MnFe5Pt2 (Pmmm)

MnFe5Pt2 was derived from MnFe5Pd2 (Pmmm; itself made from Fe3Pd by substitution) by replacing Pd by Pt.

The geometry is from r2SCAN (VASP, 500 eV cutoff) under symmetry constraints. Values from PBEsol (VASP) and vdW-DF2 (VASP) follow a separate relaxation.

Computing times, on virtual CPUs of a shared Intel Xeon server
Method | k-points | One run
r2SCAN (VASP) | 9×9×6 | not given
r2SCAN (GPAW) | 9×9×6 | 11 min on 8 CPUs
PBEsol (VASP) | 9×9×6 | not given
vdW-DF2 (VASP) | 9×9×6 | not given
PBEsol+DMFT (w2dynamics) | 10×10×6 | not given
One run is the wall time to compute the 8-atom cell from scratch, at fixed geometry with those k-points, plus any analysis of its bands, orbitals and charges, which differs between methods. DMFT's k-points and times are for primitive cells, which can have fewer atoms, and one run covers its bands and all the iterations of its loop.

r2SCAN tends to overstate a metal's moments. The formation energy's elemental references include antiferromagnetic fcc Mn. vdW-DF2 is the second nonlocal van der Waals functional, made for molecules. The density of states is a broadened average over interpolated bands, and can be 20% or more from the value at the Fermi level itself. Bulk MnFe5Pt2 was computed with parallel spins. At its relaxed geometry under PBEsol, one antiparallel start ends about 145 meV per magnetic atom higher, and no other order was tried. That test may not hold for r2SCAN, which finds much larger moments.

Orthorhombic, Pmmm (No. 47), with a = 3.950 Å, b = 3.952 Å, c = 6.877 Å
Mn 1g (0, 1/2, 1/2)
Fe 1b (1/2, 0, 0), 2t (1/2, 1/2, 0.234), 1e (0, 1/2, 0), 1d (1/2, 0, 1/2)
Pt 2q (0, 0, 0.248)

Formation energy (eV/atom): r2SCAN gives −0.209, PBEsol gives −0.014, vdW-DF2 gives −0.042
Spin moment per atom (μB): r2SCAN gives 2.43, PBEsol gives 2.13, vdW-DF2 gives 2.23
Volume per atom (Å³): r2SCAN gives 13.42, PBEsol gives 12.62, vdW-DF2 gives 14.29
Density of states at E_F (states/eV per atom): r2SCAN gives 0.53, PBEsol gives 0.97, vdW-DF2 gives 0.88

It has no band gap in r2SCAN, and the states at the Fermi level are mainly Fe d. The machine-learned potential MACE-MPA-0 has no result, as it relaxes the crystal to another structure. Dynamical mean-field theory (PBEsol+DMFT in w2dynamics; U = 6.6 eV and J = 0.82 eV on Fe d; U = 6 eV and J = 0.76 eV on Mn d) describes the paramagnet at 600 K. Such results depend on U and J. The paramagnet is a bad metal, in which d electrons of Mn and Fe scatter too strongly to form quasiparticles, so it has no mass enhancement. It has unscreened d moments of up to 3.7 μB.